Relaxed structures: InGa3P2As2

In InGa3P2As2, every P atom was replaced by N or Sb. Each began in the structure of InGa3P2As2, and the atoms and the lattice relaxed within its symmetry.

InGa3P2As2 (Amm2), relaxed in LDA (VASP):
{"group": "Amm2", "cell": {"a": 3.969, "b": 7.925, "c": 11.254}, "sites": [["As", "4d", 0, 0.2405, 0.1302], ["Ga", "2a", 0, 0, 0.9958], ["Ga", "4e", 0.5, 0.2495, 0.7541], ["In", "2a", 0, 0, 0.496], ["P", "2b", 0.5, 0, 0.3643], ["P", "2b", 0.5, 0, 0.8753]]}
